Relaxed structures: AgCl

Shear strain was applied to AgCl between [001] and [110]. The strain is the decrease of the right angle between them, in hundredths of a radian. Only the atoms relaxed in the strained cells.

AgCl (Fm-3m), +1.5% shear strain between [001] and [110], relaxed in PBEsol (VASP):
{"group": "C2/m", "cell": {"a": 6.621, "b": 3.85, "c": 3.85, "beta": 124.69}, "sites": [["Ag", "2a", 0, 0, 0], ["Cl", "2d", 0, 0.5, 0.5]]}

AgCl (Fm-3m), +3% shear strain between [001] and [110], relaxed in PBEsol (VASP):
{"group": "C2/m", "cell": {"a": 6.574, "b": 3.85, "c": 3.85, "beta": 124.11}, "sites": [["Ag", "2a", 0, 0, 0], ["Cl", "2d", 0, 0.5, 0.5]]}

AgCl (Fm-3m), +4.5% shear strain between [001] and [110], relaxed in PBEsol (VASP):
{"group": "C2/m", "cell": {"a": 6.527, "b": 3.85, "c": 3.851, "beta": 123.54}, "sites": [["Ag", "2a", 0, 0, 0], ["Cl", "2d", 0, 0.5, 0.5]]}
